Relaxed structures: Ti3Cu2Al2

The amount of Pt in Ti3Cu2Al2 was varied, by putting it in place of one Cu atom (site 2 of 2) in cells of 35 and 14 atoms. In each cell the atoms and the lattice relaxed.

Pt substituting for Cu (site 2 of 2) in Ti3Cu2Al2 (I4mm), 10% Pt, relaxed in r2SCAN (VASP):
{"group": "I4", "cell": {"a": 6.431, "c": 25.187}, "sites": [["Al", "2a", 0, 0, 0.0253], ["Al", "2a", 0, 0, 0.732], ["Al", "8c", 0.0996, 0.6997, 0.2315], ["Al", "8c", 0.101, 0.6966, 0.5259], ["Cu", "2a", 0, 0, 0.1729], ["Cu", "8c", 0.0987, 0.7003, 0.9645], ["Cu", "8c", 0.0996, 0.7018, 0.6725], ["Pt", "2a", 0, 0, 0.4637], ["Ti", "2a", 0, 0, 0.3114], ["Ti", "2a", 0, 0, 0.6003], ["Ti", "2a", 0, 0, 0.8918], ["Ti", "8c", 0.0996, 0.7004, 0.1019], ["Ti", "8c", 0.1013, 0.699, 0.8124], ["Ti", "8c", 0.1017, 0.6975, 0.3919]]}

Pt substituting for Cu (site 2 of 2) in Ti3Cu2Al2 (I4mm), 10% Pt, relaxed in PBEsol (Quantum ESPRESSO):
{"group": "I4", "cell": {"a": 6.368, "c": 25.187}, "sites": [["Al", "2a", 0, 0, 0.0255], ["Al", "2a", 0, 0, 0.7326], ["Al", "8c", 0.0997, 0.6996, 0.2321], ["Al", "8c", 0.1013, 0.696, 0.5262], ["Cu", "2a", 0, 0, 0.1724], ["Cu", "8c", 0.0995, 0.7018, 0.672], ["Cu", "8c", 0.0997, 0.7, 0.9637], ["Pt", "2a", 0, 0, 0.4637], ["Ti", "2a", 0, 0, 0.3119], ["Ti", "2a", 0, 0, 0.6005], ["Ti", "2a", 0, 0, 0.8917], ["Ti", "8c", 0.0995, 0.7005, 0.1021], ["Ti", "8c", 0.1011, 0.6991, 0.8127], ["Ti", "8c", 0.1016, 0.6977, 0.3916]]}

Pt substituting for Cu (site 2 of 2) in Ti3Cu2Al2 (I4mm), 25% Pt, relaxed in r2SCAN (VASP) (doubtful: two programs disagree under PBEsol):
14
Lattice="2.901 -2.901 0 -2.9016 -2.9016 0 -1.4508 -1.4508 -12.5" pbc="T T T"
Ti -1.451 -1.451 -12.474
Ti -1.451 -4.352 -12.434
Cu -2.902 -2.902 -10.664
Cu 0 -2.901 -10.683
Al -1.451 -4.352 -9.211
Al -1.451 -1.451 -9.214
Ti -2.902 -2.902 -7.222
Ti 0 -2.901 -7.174
Ti -1.451 -4.352 -5.22
Ti -1.451 -1.451 -5.219
Pt -2.902 -2.902 -3.44
Cu 0 -2.901 -3.381
Al -1.451 -4.352 -1.833
Al -1.451 -1.451 -1.832

Pt substituting for Cu (site 2 of 2) in Ti3Cu2Al2 (I4mm), 25% Pt, relaxed in PBEsol (Quantum ESPRESSO) (doubtful: two programs disagree under PBEsol):
14
Lattice="2.8655 -2.8655 0 -2.8661 -2.8661 0 -1.433 -1.433 -12.5554" pbc="T T T"
Ti -1.433 -4.299 -12.481
Ti -1.433 -1.433 -12.516
Cu -2.866 -2.866 -10.729
Cu 0 -2.866 -10.744
Al -1.433 -4.299 -9.24
Al -1.433 -1.433 -9.242
Ti -2.866 -2.866 -7.247
Ti 0 -2.866 -7.207
Ti -1.433 -4.299 -5.259
Ti -1.433 -1.433 -5.258
Pt -2.866 -2.866 -3.444
Cu 0 -2.866 -3.422
Al -1.433 -4.299 -1.828
Al -1.433 -1.433 -1.827
